Relaxed structures: Sc2Ti2Ni7Pd5

Biaxial strain was applied to Sc2Ti2Ni7Pd5 in the (001) plane. Positive strain is tensile. The atoms and the rest of the lattice relaxed, so that the only stress is the imposed one.

Sc2Ti2Ni7Pd5 (I-42m), -3% biaxial strain in the (001) plane, relaxed in r2SCAN (VASP):
{"group": "I-42m", "cell": {"a": 5.156, "c": 15.648}, "sites": [["Ni", "2a", 0, 0, 0], ["Ni", "4e", 0, 0, 0.2515], ["Ni", "8i", 0.25, 0.25, 0.6205], ["Pd", "2b", 0, 0, 0.5], ["Pd", "8i", 0.2446, 0.2446, 0.8759], ["Sc", "4d", 0, 0.5, 0.25], ["Ti", "4c", 0, 0.5, 0]]}

Sc2Ti2Ni7Pd5 (I-42m), -3% biaxial strain in the (001) plane, relaxed in PBEsol (VASP):
{"group": "I-42m", "cell": {"a": 5.119, "c": 15.534}, "sites": [["Ni", "2a", 0, 0, 0], ["Ni", "4e", 0, 0, 0.2513], ["Ni", "8i", 0.2499, 0.2499, 0.6206], ["Pd", "2b", 0, 0, 0.5], ["Pd", "8i", 0.2448, 0.2448, 0.8759], ["Sc", "4d", 0, 0.5, 0.25], ["Ti", "4c", 0, 0.5, 0]]}

Sc2Ti2Ni7Pd5 (I-42m), -1.5% biaxial strain in the (001) plane, relaxed in r2SCAN (VASP):
{"group": "I-42m", "cell": {"a": 5.236, "c": 15.395}, "sites": [["Ni", "2a", 0, 0, 0], ["Ni", "4e", 0, 0, 0.2515], ["Ni", "8i", 0.2493, 0.2493, 0.1204], ["Pd", "2b", 0, 0, 0.5], ["Pd", "8i", 0.2444, 0.2444, 0.876], ["Sc", "4d", 0, 0.5, 0.25], ["Ti", "4c", 0, 0.5, 0]]}

Sc2Ti2Ni7Pd5 (I-42m), -1.5% biaxial strain in the (001) plane, relaxed in PBEsol (VASP):
{"group": "I-42m", "cell": {"a": 5.198, "c": 15.289}, "sites": [["Ni", "2a", 0, 0, 0], ["Ni", "4e", 0, 0, 0.2514], ["Ni", "8i", 0.2494, 0.2494, 0.1205], ["Pd", "2b", 0, 0, 0.5], ["Pd", "8i", 0.2447, 0.2447, 0.8761], ["Sc", "4d", 0, 0.5, 0.25], ["Ti", "4c", 0, 0.5, 0]]}

Sc2Ti2Ni7Pd5 (I-42m), +1.5% biaxial strain in the (001) plane, relaxed in r2SCAN (VASP):
{"group": "I-42m", "cell": {"a": 5.395, "c": 14.883}, "sites": [["Ni", "2a", 0, 0, 0], ["Ni", "4e", 0, 0, 0.2517], ["Ni", "8i", 0.2478, 0.2478, 0.1201], ["Pd", "2b", 0, 0, 0.5], ["Pd", "8i", 0.244, 0.244, 0.8762], ["Sc", "4d", 0, 0.5, 0.25], ["Ti", "4c", 0, 0.5, 0]]}

Sc2Ti2Ni7Pd5 (I-42m), +1.5% biaxial strain in the (001) plane, relaxed in PBEsol (VASP):
{"group": "I-42m", "cell": {"a": 5.357, "c": 14.791}, "sites": [["Ni", "2a", 0, 0, 0], ["Ni", "4e", 0, 0, 0.2517], ["Ni", "8i", 0.2481, 0.2481, 0.1202], ["Pd", "2b", 0, 0, 0.5], ["Pd", "8i", 0.2442, 0.2442, 0.8763], ["Sc", "4d", 0, 0.5, 0.25], ["Ti", "4c", 0, 0.5, 0]]}

Sc2Ti2Ni7Pd5 (I-42m), +3% biaxial strain in the (001) plane, relaxed in r2SCAN (VASP):
{"group": "I-42m", "cell": {"a": 5.475, "c": 14.623}, "sites": [["Ni", "2a", 0, 0, 0], ["Ni", "4e", 0, 0, 0.252], ["Ni", "8i", 0.2471, 0.2471, 0.1199], ["Pd", "2b", 0, 0, 0.5], ["Pd", "8i", 0.2436, 0.2436, 0.8763], ["Sc", "4d", 0, 0.5, 0.25], ["Ti", "4c", 0, 0.5, 0]]}

Sc2Ti2Ni7Pd5 (I-42m), +3% biaxial strain in the (001) plane, relaxed in PBEsol (VASP):
{"group": "I-42m", "cell": {"a": 5.436, "c": 14.535}, "sites": [["Ni", "2a", 0, 0, 0], ["Ni", "4e", 0, 0, 0.252], ["Ni", "8i", 0.2473, 0.2473, 0.1201], ["Pd", "2b", 0, 0, 0.5], ["Pd", "8i", 0.2438, 0.2438, 0.8764], ["Sc", "4d", 0, 0.5, 0.25], ["Ti", "4c", 0, 0.5, 0]]}

Sc2Ti2Ni7Pd5 (I-42m), +3% biaxial strain in the (001) plane, other dimensions held, relaxed in r2SCAN (VASP):
{"group": "I-42m", "cell": {"a": 5.475, "c": 15.138}, "sites": [["Ni", "2a", 0, 0, 0], ["Ni", "4e", 0, 0, 0.2515], ["Ni", "8i", 0.2476, 0.2476, 0.1189], ["Pd", "2b", 0, 0, 0.5], ["Pd", "8i", 0.244, 0.244, 0.8767], ["Sc", "4d", 0, 0.5, 0.25], ["Ti", "4c", 0, 0.5, 0]]}

Sc2Ti2Ni7Pd5 (I-42m), +3% biaxial strain in the (001) plane, other dimensions held, relaxed in PBEsol (VASP):
{"group": "I-42m", "cell": {"a": 5.436, "c": 15.039}, "sites": [["Ni", "2a", 0, 0, 0], ["Ni", "4e", 0, 0, 0.2515], ["Ni", "8i", 0.2478, 0.2478, 0.1191], ["Pd", "2b", 0, 0, 0.5], ["Pd", "8i", 0.2443, 0.2443, 0.8767], ["Sc", "4d", 0, 0.5, 0.25], ["Ti", "4c", 0, 0.5, 0]]}
